Relaxed structures: WTi2IrO8

The amount of F in WTi2IrO8 was varied, by putting it in place of one O atom (site 2 of 4) in cells of 48, 24 and 12 atoms. In each cell the atoms and the lattice relaxed.

WTi2IrO8 (Cmm2), relaxed in optPBE-vdW (VASP):
{"group": "Cmm2", "cell": {"a": 6.691, "b": 6.727, "c": 5.926}, "sites": [["Ir", "2a", 0, 0, 0.5038], ["O", "4d", 0.2054, 0, 0.2455], ["O", "4d", 0.2071, 0, 0.7619], ["O", "4e", 0, 0.3, 0.0064], ["O", "4e", 0, 0.3034, 0.4978], ["Ti", "2a", 0, 0, 0.98], ["Ti", "2b", 0, 0.5, 0.7433], ["W", "2b", 0, 0.5, 0.2499]]}

WTi2IrO8 (Cmm2), relaxed in HSE06 (our DFT code):
{"group": "Cmm2", "cell": {"a": 6.583, "b": 6.633, "c": 5.843}, "sites": [["Ir", "2a", 0, 0, 0.5018], ["O", "4d", 0.2051, 0, 0.7617], ["O", "4d", 0.2067, 0, 0.2438], ["O", "4e", 0, 0.2998, 0.0059], ["O", "4e", 0, 0.3039, 0.4982], ["Ti", "2a", 0, 0, 0.981], ["Ti", "2b", 0, 0.5, 0.7466], ["W", "2b", 0, 0.5, 0.2514]]}

WTi2IrO8 (Cmm2), relaxed in BLYP (SIESTA):
{"group": "Cmm2", "cell": {"a": 6.725, "b": 6.769, "c": 6.0}, "sites": [["Ir", "2a", 0, 0, 0.5031], ["O", "4d", 0.2047, 0, 0.2454], ["O", "4d", 0.2052, 0, 0.7627], ["O", "4e", 0, 0.302, 0.0063], ["O", "4e", 0, 0.3045, 0.4977], ["Ti", "2a", 0, 0, 0.9813], ["Ti", "2b", 0, 0.5, 0.7418], ["W", "2b", 0, 0.5, 0.2496]]}

F substituting for O (site 2 of 4) in WTi2IrO8 (Cmm2), 3.12% F, relaxed in r2SCAN (our DFT code):
48
Lattice="-6.6375 0 -5.8365 6.658 0 -5.8592 -0.0102 -6.6595 5.8478" pbc="T T T"
Ti -0.004 0 -11.535
O -1.38 0 -10.248
O 1.368 0 -10.227
O 0.007 -2.014 -8.751
Ir -0.012 0 -8.742
W 3.46 0 -7.388
W 0.005 -3.331 -7.311
W -3.348 0 -7.286
O 1.455 0 -7.325
O -1.381 0 -7.241
Ti 0.149 0 -6.011
O -0.003 -4.685 -5.894
O 0.007 -1.976 -5.877
O 3.33 -1.358 -5.891
O -3.307 -1.307 -5.876
Ti -3.326 -3.326 -5.728
Ti 3.322 -3.333 -5.739
O 1.957 -3.34 -4.456
O 4.699 -3.317 -4.457
F -1.33 0 -4.455
O 1.324 0 -4.467
Ti 3.273 0 -4.506
O -4.691 -3.32 -4.445
O -1.948 -3.343 -4.445
Ti 0 -3.326 -4.334
Ti -3.413 0 -4.251
O -3.352 -5.399 -2.881
O 3.373 -5.278 -2.948
O -0.003 -4.646 -2.903
Ir -3.32 -3.361 -2.937
Ir 3.328 -3.298 -2.948
O 0.015 -2.003 -2.906
O -3.274 -1.382 -2.937
O 3.296 -1.26 -2.892
Ir 0.064 0 -2.891
W -0.005 -3.328 -1.463
O -1.95 -3.351 -1.433
O -4.695 -3.341 -1.428
O 1.953 -3.319 -1.439
O 4.698 -3.308 -1.444
O -1.335 0 -1.413
O 1.361 0 -1.384
O -3.317 -5.352 -0.028
O 3.32 -5.302 -0.044
O -0.003 -4.683 -0.029
O -0.013 -1.974 -0.047
Ti -0.011 -3.333 1.514
O 0.004 -4.656 2.942

F substituting for O (site 2 of 4) in WTi2IrO8 (Cmm2), 3.12% F, relaxed in HSE06 (our DFT code):
48
Lattice="-6.6083 0 -5.8111 6.6347 0 -5.8406 -0.0132 -6.6572 5.8259" pbc="T T T"
Ti -0.019 0 -11.485
O -1.359 0 -10.223
O 1.359 0 -10.202
O 0.015 -2 -8.73
Ir -0.006 0 -8.712
W 3.453 0 -7.422
W 0.01 -3.332 -7.306
O 1.454 0 -7.294
W -3.342 0 -7.167
O -1.375 0 -7.224
Ti 0.145 0 -6.007
O 0.008 -4.693 -5.867
O 0.009 -1.965 -5.85
O -3.292 -1.315 -5.864
O 3.323 -1.307 -5.861
Ti -3.308 -3.42 -5.716
Ti 3.314 -3.237 -5.73
O 1.973 -3.318 -4.454
O 4.667 -3.303 -4.453
O 1.327 0 -4.465
O -1.954 -3.354 -4.438
O -4.649 -3.339 -4.44
F -1.33 0 -4.43
Ti 3.232 0 -4.401
Ti 0.003 -3.328 -4.308
Ti -3.405 0 -4.181
O -3.327 -5.428 -2.87
O 3.351 -5.245 -2.938
O 0.001 -4.657 -2.905
Ir -3.303 -3.38 -2.915
Ir 3.319 -3.277 -2.93
O 0.019 -1.995 -2.91
O -3.27 -1.413 -2.923
O 3.295 -1.229 -2.884
Ir 0.061 0 -2.896
W -0.003 -3.325 -1.48
O -4.673 -3.339 -1.404
O -1.939 -3.345 -1.41
O 1.949 -3.319 -1.419
O 4.683 -3.312 -1.424
O -1.333 0 -1.422
O 1.372 0 -1.414
O 3.31 -5.35 -0.035
O -3.305 -5.343 -0.038
O -0.004 -4.692 -0.025
O -0.005 -1.964 -0.041
Ti -0.01 -3.329 1.518
O 0.006 -4.662 2.916

F substituting for O (site 2 of 4) in WTi2IrO8 (Cmm2), 6.25% F, relaxed in r2SCAN (our DFT code):
24
Lattice="-6.7151 0 0.0175 0 -6.6712 0 3.342 3.3356 5.8044" pbc="T T T"
O -0.035 -4.731 0.021
O -0.035 -1.94 0.021
Ti -3.349 -3.336 0.077
O -4.707 -3.336 1.419
O -1.997 -3.336 1.41
Ti 0.008 -3.336 1.39
O -5.427 0 1.44
F -1.387 0 1.421
Ti -3.564 0 1.546
O 0.002 -4.655 2.943
Ir -3.341 -3.336 2.916
O 0.002 -2.016 2.943
O -3.366 -1.335 2.911
O -3.366 1.335 2.911
Ir -0.006 0 2.977
W 0.067 -3.336 4.326
O -1.915 -3.336 4.378
O 1.972 -3.336 4.383
W -3.366 0 4.369
O -1.445 0 4.431
O 1.402 0 4.403
Ti -3.257 -3.336 5.65
O -0.004 -2.017 5.783
O -0.004 2.017 5.783

F substituting for O (site 2 of 4) in WTi2IrO8 (Cmm2), 6.25% F, relaxed in PBEsol (our DFT code):
24
Lattice="-6.7474 0 0.0163 0 -6.6815 0 3.3588 3.3408 5.7209" pbc="T T T"
O -0.024 -4.731 0.006
Ti -3.367 -3.341 0.04
O -0.024 -1.951 0.006
O -4.721 -3.341 1.413
O -2.01 -3.341 1.404
Ti 0.008 -3.341 1.426
O -5.46 0 1.431
F -1.376 0 1.411
Ti -3.602 0 1.502
O 0.005 -4.694 2.892
Ir -3.357 -3.341 2.889
O 0.005 -1.988 2.892
O -3.383 -1.344 2.876
Ir -0.001 0 2.95
O -3.383 1.344 2.876
O -1.91 -3.341 4.307
W 0.052 -3.341 4.252
O 1.963 -3.341 4.308
W -3.38 0 4.302
O 1.423 0 4.335
O -1.453 0 4.361
Ti -3.297 -3.341 5.542
O 0.001 -2.015 5.708
O 0.001 2.015 5.708

F substituting for O (site 2 of 4) in WTi2IrO8 (Cmm2), 6.25% F, relaxed in HSE06 (our DFT code):
24
Lattice="-6.6907 0 0.0231 0 -6.6678 0 3.3249 3.3339 5.7734" pbc="T T T"
O -0.03 -4.716 0.01
O -0.03 -1.952 0.01
Ti -3.375 -3.334 0.086
O -4.696 -3.334 1.399
O -1.992 -3.334 1.382
Ti -0.024 -3.334 1.415
O -5.407 0 1.44
F -1.397 0 1.423
Ti -3.521 0 1.597
O -0.011 -4.648 2.924
Ir -3.326 -3.334 2.891
O -0.011 -2.02 2.924
O -3.351 -1.362 2.885
O -3.351 1.362 2.885
Ir -0.026 0 2.958
W 0.111 -3.334 4.313
W -3.384 0 4.303
O -1.925 -3.334 4.374
O 1.983 -3.334 4.363
O -1.448 0 4.414
O 1.385 0 4.373
Ti -3.189 -3.334 5.675
O -0.014 -2.026 5.752
O -0.014 2.026 5.752

F substituting for O (site 2 of 4) in WTi2IrO8 (Cmm2), 12.5% F, relaxed in r2SCAN (our DFT code):
12
Lattice="3.4099 -3.3337 -0.0126 3.4099 3.3337 -0.0126 -0.0219 0 5.7872" pbc="T T T"
O 3.413 -1.368 0.003
O 3.413 1.368 0.003
O 1.318 0 1.422
Ti 3.18 0 1.449
F 5.431 0 1.391
O 3.412 -1.326 2.896
O 3.412 1.326 2.896
Ir 0.022 0 2.964
W 3.462 0 4.309
O 1.47 0 4.363
O 5.368 0 4.386
Ti 0.076 0 5.62

F substituting for O (site 2 of 4) in WTi2IrO8 (Cmm2), 12.5% F, relaxed in PBEsol (our DFT code):
12
Lattice="3.4191 -3.3331 -0.0112 3.4191 3.3331 -0.0112 -0.0198 0 5.7268" pbc="T T T"
O 3.433 -1.372 0.007
O 3.433 1.372 0.007
O 1.322 0 1.418
Ti 3.175 0 1.436
F 5.458 0 1.384
O 3.422 -1.339 2.868
Ir 0.026 0 2.941
O 3.422 1.339 2.868
O 1.483 0 4.316
W 3.464 0 4.264
O 5.381 0 4.332
Ti 0.065 0 5.545

F substituting for O (site 2 of 4) in WTi2IrO8 (Cmm2), 12.5% F, relaxed in optPBE-vdW (VASP):
12
Lattice="3.4455 -3.3628 -0.0078 3.4455 3.3628 -0.0078 -0.0137 0 5.8832" pbc="T T T"
O 3.454 -1.377 0.005
O 3.454 1.377 0.005
O 1.338 0 1.438
F 5.479 0 1.406
Ti 3.213 0 1.465
O 3.451 -1.323 2.949
O 3.451 1.323 2.949
Ir 0.03 0 3.017
W 3.501 0 4.391
O 1.496 0 4.457
O 5.433 0 4.481
Ti 0.079 0 5.715

F substituting for O (site 2 of 4) in WTi2IrO8 (Cmm2), 12.5% F, relaxed in HSE06 (our DFT code):
12
Lattice="3.4147 -3.3562 -0.0268 3.4147 3.3562 -0.0268 -0.0464 0 5.6993" pbc="T T T"
O 1.3 0 1.398
F 5.445 0 1.364
Ti 3.19 0 1.532
O 3.395 -1.395 2.834
O 3.395 1.395 2.834
Ir -0.001 0 2.917
W 3.472 0 4.173
O 1.443 0 4.294
O 5.366 0 4.271
Ti 0.085 0 5.551
O 3.354 -1.361 5.654
O 3.354 1.361 5.654

F substituting for O (site 2 of 4) in WTi2IrO8 (Cmm2), 12.5% F, relaxed in BLYP (SIESTA):
12
Lattice="3.4686 -3.3782 -0.0063 3.4686 3.3782 -0.0063 -0.0109 0 5.965" pbc="T T T"
O 3.478 -1.369 0.007
O 3.478 1.369 0.007
F 5.542 0 1.424
O 1.342 0 1.456
Ti 3.221 0 1.486
O 3.474 -1.319 2.994
O 3.474 1.319 2.994
Ir 0.034 0 3.059
O 1.5 0 4.529
W 3.528 0 4.452
O 5.478 0 4.547
Ti 0.077 0 5.79
